Relaxed structures: MgCd2HgSSe3

In MgCd2HgSSe3, every Hg atom was replaced by Be, Zn or Pb. Each began in the structure of MgCd2HgSSe3, and the atoms and the lattice relaxed within its symmetry.

MgCd2HgSSe3 (Pm), relaxed in optB88-vdW (VASP):
{"group": "Pm", "cell": {"a": 7.41, "b": 4.312, "c": 7.44, "beta": 109.25}, "sites": [["Cd", "1a", 0.9983, 0, 0.4892], ["Cd", "1b", 0.4948, 0.5, 0.4975], ["Hg", "1b", 0.9961, 0.5, 0.0057], ["Mg", "1a", 0.5104, 0, 0.0062], ["S", "1a", 0.8639, 0, 0.1234], ["Se", "1a", 0.3781, 0, 0.6374], ["Se", "1b", 0.3841, 0.5, 0.1187], ["Se", "1b", 0.8744, 0.5, 0.6219]]}

MgCd2HgSSe3 (Pm), relaxed in BEEF-vdW (VASP):
{"group": "Pm", "cell": {"a": 7.496, "b": 4.357, "c": 7.521, "beta": 109.33}, "sites": [["Cd", "1a", 0.9977, 0, 0.4893], ["Cd", "1b", 0.4949, 0.5, 0.4977], ["Hg", "1b", 0.997, 0.5, 0.0059], ["Mg", "1a", 0.5109, 0, 0.0057], ["S", "1a", 0.8627, 0, 0.1235], ["Se", "1a", 0.3776, 0, 0.6371], ["Se", "1b", 0.3851, 0.5, 0.1187], ["Se", "1b", 0.8741, 0.5, 0.622]]}

MgCd2HgSSe3 (Pm), relaxed in r2SCAN+SOC (our DFT code):
{"group": "Pm", "cell": {"a": 7.347, "b": 4.275, "c": 7.379, "beta": 109.23}, "sites": [["Cd", "1a", 0.9979, 0, 0.4896], ["Cd", "1b", 0.4959, 0.5, 0.4975], ["Hg", "1b", 0.9953, 0.5, 0.0062], ["Mg", "1a", 0.5099, 0, 0.0051], ["S", "1a", 0.8668, 0, 0.123], ["Se", "1a", 0.3776, 0, 0.6353], ["Se", "1b", 0.3812, 0.5, 0.119], ["Se", "1b", 0.8754, 0.5, 0.6242]]}

MgCd2HgSSe3 (Pm), relaxed in B3PW91 (VASP):
{"group": "Pm", "cell": {"a": 7.377, "b": 4.297, "c": 7.405, "beta": 109.14}, "sites": [["Cd", "1a", 0.9977, 0, 0.4898], ["Cd", "1b", 0.4958, 0.5, 0.498], ["Hg", "1b", 0.9958, 0.5, 0.0055], ["Mg", "1a", 0.5104, 0, 0.0055], ["S", "1a", 0.8662, 0, 0.1231], ["Se", "1a", 0.3774, 0, 0.6357], ["Se", "1b", 0.382, 0.5, 0.1191], ["Se", "1b", 0.8748, 0.5, 0.6233]]}

MgCd2BeSSe3 (Pm), relaxed in PBEsol (our DFT code):
{"group": "Pm", "cell": {"a": 7.068, "b": 4.007, "c": 7.09, "beta": 109.53}, "sites": [["Be", "1b", 0.9955, 0.5, 0.0039], ["Cd", "1a", 0.5165, 0, 0.0072], ["Cd", "1b", 0.5094, 0.5, 0.4981], ["Mg", "1a", 0.9874, 0, 0.483], ["S", "1a", 0.8989, 0, 0.1078], ["Se", "1a", 0.3619, 0, 0.6243], ["Se", "1b", 0.3348, 0.5, 0.1131], ["Se", "1b", 0.8957, 0.5, 0.6627]]}

MgCd2BeSSe3 (Pm), relaxed in r2SCAN (our DFT code):
{"group": "Pm", "cell": {"a": 7.107, "b": 4.042, "c": 7.135, "beta": 109.35}, "sites": [["Be", "1b", 0.9975, 0.5, 0.0032], ["Cd", "1a", 0.9919, 0, 0.4829], ["Cd", "1b", 0.5021, 0.5, 0.4917], ["Mg", "1a", 0.5143, 0, 0.0095], ["S", "1a", 0.8896, 0, 0.1014], ["Se", "1a", 0.376, 0, 0.6386], ["Se", "1b", 0.3403, 0.5, 0.1061], ["Se", "1b", 0.8881, 0.5, 0.6665]]}

MgCd2BeSSe3 (Pm), relaxed in optB88-vdW (VASP):
{"group": "Pm", "cell": {"a": 7.141, "b": 4.056, "c": 7.178, "beta": 109.35}, "sites": [["Be", "1b", 0.9969, 0.5, 0.004], ["Cd", "1a", 0.9917, 0, 0.4823], ["Cd", "1b", 0.5014, 0.5, 0.49], ["Mg", "1a", 0.5159, 0, 0.011], ["S", "1a", 0.8896, 0, 0.0999], ["Se", "1a", 0.3766, 0, 0.6408], ["Se", "1b", 0.3396, 0.5, 0.1038], ["Se", "1b", 0.8884, 0.5, 0.6682]]}

MgCd2BeSSe3 (Pm), relaxed in r2SCAN+SOC (our DFT code):
{"group": "Pm", "cell": {"a": 7.107, "b": 4.041, "c": 7.134, "beta": 109.36}, "sites": [["Be", "1b", 0.9975, 0.5, 0.0033], ["Cd", "1a", 0.992, 0, 0.4829], ["Cd", "1b", 0.5021, 0.5, 0.4916], ["Mg", "1a", 0.5144, 0, 0.0096], ["S", "1a", 0.8897, 0, 0.1015], ["Se", "1a", 0.376, 0, 0.6386], ["Se", "1b", 0.3403, 0.5, 0.1061], ["Se", "1b", 0.8881, 0.5, 0.6664]]}

MgCd2BeSSe3 (Pm), relaxed in B3PW91 (VASP):
{"group": "Pm", "cell": {"a": 7.123, "b": 4.061, "c": 7.138, "beta": 109.33}, "sites": [["Be", "1b", 0.9976, 0.5, 0.0026], ["Cd", "1a", 0.9924, 0, 0.4839], ["Cd", "1b", 0.5012, 0.5, 0.4921], ["Mg", "1a", 0.5146, 0, 0.0099], ["S", "1a", 0.8899, 0, 0.101], ["Se", "1a", 0.3763, 0, 0.639], ["Se", "1b", 0.3401, 0.5, 0.1053], ["Se", "1b", 0.8877, 0.5, 0.6661]]}

MgCd2ZnSSe3 (Pm), relaxed in PBEsol (our DFT code):
{"group": "Pm", "cell": {"a": 7.194, "b": 4.126, "c": 7.201, "beta": 109.33}, "sites": [["Cd", "1a", 0.5139, 0, 0.0051], ["Cd", "1b", 0.5055, 0.5, 0.5016], ["Mg", "1a", 0.9905, 0, 0.4849], ["S", "1a", 0.8888, 0, 0.1179], ["Se", "1a", 0.3638, 0, 0.6243], ["Se", "1b", 0.3563, 0.5, 0.1197], ["Se", "1b", 0.8878, 0.5, 0.641], ["Zn", "1b", 0.9935, 0.5, 0.0054]]}

MgCd2ZnSSe3 (Pm), relaxed in r2SCAN (our DFT code):
{"group": "Pm", "cell": {"a": 7.229, "b": 4.153, "c": 7.255, "beta": 109.25}, "sites": [["Cd", "1a", 0.9947, 0, 0.4857], ["Cd", "1b", 0.4987, 0.5, 0.4948], ["Mg", "1a", 0.5131, 0, 0.0077], ["S", "1a", 0.8798, 0, 0.1106], ["Se", "1a", 0.3765, 0, 0.6374], ["Se", "1b", 0.3608, 0.5, 0.1127], ["Se", "1b", 0.8813, 0.5, 0.645], ["Zn", "1b", 0.9951, 0.5, 0.0062]]}

MgCd2ZnSSe3 (Pm), relaxed in optB88-vdW (VASP):
{"group": "Pm", "cell": {"a": 7.274, "b": 4.185, "c": 7.305, "beta": 109.22}, "sites": [["Cd", "1a", 0.9949, 0, 0.4855], ["Cd", "1b", 0.4975, 0.5, 0.4939], ["Mg", "1a", 0.5141, 0, 0.0089], ["S", "1a", 0.8783, 0, 0.1102], ["Se", "1a", 0.3772, 0, 0.6394], ["Se", "1b", 0.3621, 0.5, 0.1112], ["Se", "1b", 0.8809, 0.5, 0.6444], ["Zn", "1b", 0.995, 0.5, 0.0064]]}

MgCd2ZnSSe3 (Pm), relaxed in r2SCAN+SOC (our DFT code):
{"group": "Pm", "cell": {"a": 7.228, "b": 4.152, "c": 7.254, "beta": 109.25}, "sites": [["Cd", "1a", 0.9947, 0, 0.4857], ["Cd", "1b", 0.4987, 0.5, 0.4948], ["Mg", "1a", 0.5131, 0, 0.0077], ["S", "1a", 0.8798, 0, 0.1106], ["Se", "1a", 0.3765, 0, 0.6373], ["Se", "1b", 0.3608, 0.5, 0.1127], ["Se", "1b", 0.8813, 0.5, 0.6449], ["Zn", "1b", 0.9951, 0.5, 0.0063]]}

MgCd2ZnSSe3 (Pm), relaxed in B3PW91 (VASP):
{"group": "Pm", "cell": {"a": 7.256, "b": 4.179, "c": 7.273, "beta": 109.19}, "sites": [["Cd", "1a", 0.995, 0, 0.4867], ["Cd", "1b", 0.498, 0.5, 0.4952], ["Mg", "1a", 0.5133, 0, 0.0078], ["S", "1a", 0.879, 0, 0.1111], ["Se", "1a", 0.3766, 0, 0.6375], ["Se", "1b", 0.3622, 0.5, 0.1125], ["Se", "1b", 0.8805, 0.5, 0.6433], ["Zn", "1b", 0.9953, 0.5, 0.0058]]}

MgCd2PbSSe3 (Pm), relaxed in PBEsol (our DFT code):
{"group": "Pm", "cell": {"a": 7.034, "b": 4.343, "c": 7.93, "beta": 113.81}, "sites": [["Cd", "1a", 0.4829, 0, 0.0156], ["Cd", "1b", 0.5156, 0.5, 0.4889], ["Mg", "1a", 0.0347, 0, 0.4991], ["Pb", "1b", 0.8941, 0.5, 0.961], ["S", "1a", 0.8767, 0, 0.1668], ["Se", "1a", 0.4351, 0, 0.6529], ["Se", "1b", 0.3406, 0.5, 0.1211], ["Se", "1b", 0.9204, 0.5, 0.5945]]}

MgCd2PbSSe3 (Pm), relaxed in r2SCAN (our DFT code):
{"group": "Pm", "cell": {"a": 7.147, "b": 4.364, "c": 8.005, "beta": 113.55}, "sites": [["Cd", "1a", 0.4862, 0, 0.0123], ["Cd", "1b", 0.515, 0.5, 0.4931], ["Mg", "1a", 0.0269, 0, 0.4966], ["Pb", "1b", 0.9113, 0.5, 0.9684], ["S", "1a", 0.8763, 0, 0.167], ["Se", "1a", 0.4218, 0, 0.6479], ["Se", "1b", 0.3488, 0.5, 0.1243], ["Se", "1b", 0.9137, 0.5, 0.5905]]}

MgCd2PbSSe3 (Pm), relaxed in optB88-vdW (VASP):
{"group": "Pm", "cell": {"a": 7.159, "b": 4.383, "c": 8.057, "beta": 113.89}, "sites": [["Cd", "1a", 0.4847, 0, 0.0143], ["Cd", "1b", 0.5163, 0.5, 0.4899], ["Mg", "1a", 0.0306, 0, 0.4979], ["Pb", "1b", 0.8999, 0.5, 0.9634], ["S", "1a", 0.8791, 0, 0.169], ["Se", "1a", 0.4266, 0, 0.6497], ["Se", "1b", 0.3424, 0.5, 0.1217], ["Se", "1b", 0.9204, 0.5, 0.5942]]}

MgCd2PbSSe3 (Pm), relaxed in BEEF-vdW (VASP):
{"group": "Pm", "cell": {"a": 7.387, "b": 4.441, "c": 8.069, "beta": 112.34}, "sites": [["Cd", "1a", 0.4924, 0, 0.0084], ["Cd", "1b", 0.5148, 0.5, 0.4998], ["Mg", "1a", 0.0137, 0, 0.4909], ["Pb", "1b", 0.9398, 0.5, 0.9805], ["S", "1a", 0.8725, 0, 0.1635], ["Se", "1a", 0.3992, 0, 0.6386], ["Se", "1b", 0.3636, 0.5, 0.1293], ["Se", "1b", 0.9039, 0.5, 0.589]]}

MgCd2PbSSe3 (Pm), relaxed in r2SCAN+SOC (our DFT code):
{"group": "Pm", "cell": {"a": 7.151, "b": 4.364, "c": 8.0, "beta": 113.37}, "sites": [["Cd", "1a", 0.4868, 0, 0.011], ["Cd", "1b", 0.5147, 0.5, 0.4949], ["Mg", "1a", 0.0253, 0, 0.4959], ["Pb", "1b", 0.9161, 0.5, 0.9703], ["S", "1a", 0.8759, 0, 0.1665], ["Se", "1a", 0.419, 0, 0.647], ["Se", "1b", 0.3506, 0.5, 0.1253], ["Se", "1b", 0.9118, 0.5, 0.5891]]}

MgCd2PbSSe3 (Pm), relaxed in B3PW91 (VASP):
{"group": "Pm", "cell": {"a": 7.258, "b": 4.396, "c": 7.958, "beta": 112.17}, "sites": [["Cd", "1a", 0.4921, 0, 0.0094], ["Cd", "1b", 0.5132, 0.5, 0.4992], ["Mg", "1a", 0.0156, 0, 0.4922], ["Pb", "1b", 0.9378, 0.5, 0.9794], ["S", "1a", 0.8728, 0, 0.163], ["Se", "1a", 0.4031, 0, 0.6406], ["Se", "1b", 0.3626, 0.5, 0.1289], ["Se", "1b", 0.9028, 0.5, 0.5874]]}

MgCd2PbSSe3 (Pm), relaxed in LDA (SIESTA):
{"group": "Pm", "cell": {"a": 6.858, "b": 4.31, "c": 7.841, "beta": 114.09}, "sites": [["Cd", "1a", 0.478, 0, 0.0193], ["Cd", "1b", 0.5155, 0.5, 0.4796], ["Mg", "1a", 0.0466, 0, 0.5052], ["Pb", "1b", 0.8669, 0.5, 0.9504], ["S", "1a", 0.8787, 0, 0.1708], ["Se", "1a", 0.4547, 0, 0.6591], ["Se", "1b", 0.3284, 0.5, 0.115], ["Se", "1b", 0.9312, 0.5, 0.6006]]}

MgCd2PbSSe3 (Pm), held on the lattice of MgCd2HgSSe3, relaxed in HSE06 (our DFT code):
{"group": "Pm", "cell": {"a": 7.367, "b": 4.281, "c": 7.394, "beta": 109.28}, "sites": [["Cd", "1a", 0.9943, 0, 0.5035], ["Cd", "1b", 0.4968, 0.5, 0.481], ["Mg", "1a", 0.5036, 0, 0.9825], ["Pb", "1b", 0.0046, 0.5, 0.034], ["S", "1a", 0.8413, 0, 0.1467], ["Se", "1a", 0.3726, 0, 0.6142], ["Se", "1b", 0.4155, 0.5, 0.1102], ["Se", "1b", 0.8713, 0.5, 0.6279]]}

MgCd2PbSSe3 (Pm), held on the lattice of MgCd2HgSSe3, relaxed in PBEsol (our DFT code):
{"group": "Pm", "cell": {"a": 7.306, "b": 4.251, "c": 7.33, "beta": 109.19}, "sites": [["Cd", "1a", 0.999, 0, 0.5276], ["Cd", "1b", 0.5015, 0.5, 0.4556], ["Mg", "1a", 0.5056, 0, 0.9593], ["Pb", "1b", 0.0075, 0.5, 0.0638], ["S", "1a", 0.8348, 0, 0.1691], ["Se", "1a", 0.3722, 0, 0.5892], ["Se", "1b", 0.4085, 0.5, 0.083], ["Se", "1b", 0.8708, 0.5, 0.6525]]}

MgCd2PbSSe3 (Pm), held on the lattice of MgCd2HgSSe3, relaxed in r2SCAN (our DFT code):
{"group": "Pm", "cell": {"a": 7.357, "b": 4.28, "c": 7.387, "beta": 109.25}, "sites": [["Cd", "1a", 0.9973, 0, 0.5183], ["Cd", "1b", 0.5005, 0.5, 0.464], ["Mg", "1a", 0.503, 0, 0.9676], ["Pb", "1b", 0.0061, 0.5, 0.054], ["S", "1a", 0.8353, 0, 0.1601], ["Se", "1a", 0.3736, 0, 0.5991], ["Se", "1b", 0.4114, 0.5, 0.0918], ["Se", "1b", 0.8727, 0.5, 0.6451]]}

MgCd2PbSSe3 (Pm), held on the lattice of MgCd2HgSSe3, relaxed in optB88-vdW (VASP):
{"group": "Pm", "cell": {"a": 7.41, "b": 4.313, "c": 7.44, "beta": 109.25}, "sites": [["Cd", "1a", 0.9991, 0, 0.52], ["Cd", "1b", 0.499, 0.5, 0.4618], ["Mg", "1a", 0.5045, 0, 0.9689], ["Pb", "1b", 0.0053, 0.5, 0.0535], ["S", "1a", 0.8354, 0, 0.1605], ["Se", "1a", 0.3758, 0, 0.6016], ["Se", "1b", 0.4093, 0.5, 0.0889], ["Se", "1b", 0.8716, 0.5, 0.6449]]}

MgCd2PbSSe3 (Pm), held on the lattice of MgCd2HgSSe3, relaxed in r2SCAN+SOC (our DFT code):
{"group": "Pm", "cell": {"a": 7.347, "b": 4.275, "c": 7.379, "beta": 109.23}, "sites": [["Cd", "1a", 0.9964, 0, 0.5193], ["Cd", "1b", 0.4997, 0.5, 0.4628], ["Mg", "1a", 0.5036, 0, 0.966], ["Pb", "1b", 0.0075, 0.5, 0.0557], ["S", "1a", 0.8356, 0, 0.1606], ["Se", "1a", 0.3725, 0, 0.5976], ["Se", "1b", 0.4128, 0.5, 0.091], ["Se", "1b", 0.8719, 0.5, 0.6471]]}

MgCd2PbSSe3 (Pm), held on the lattice of MgCd2HgSSe3, relaxed in B3PW91 (VASP):
{"group": "Pm", "cell": {"a": 7.377, "b": 4.297, "c": 7.405, "beta": 109.14}, "sites": [["Cd", "1a", 0.995, 0, 0.5029], ["Cd", "1b", 0.4963, 0.5, 0.4815], ["Mg", "1a", 0.5038, 0, 0.9845], ["Pb", "1b", 0.0037, 0.5, 0.0321], ["S", "1a", 0.8415, 0, 0.1459], ["Se", "1a", 0.3737, 0, 0.6165], ["Se", "1b", 0.4147, 0.5, 0.1103], ["Se", "1b", 0.8712, 0.5, 0.6263]]}
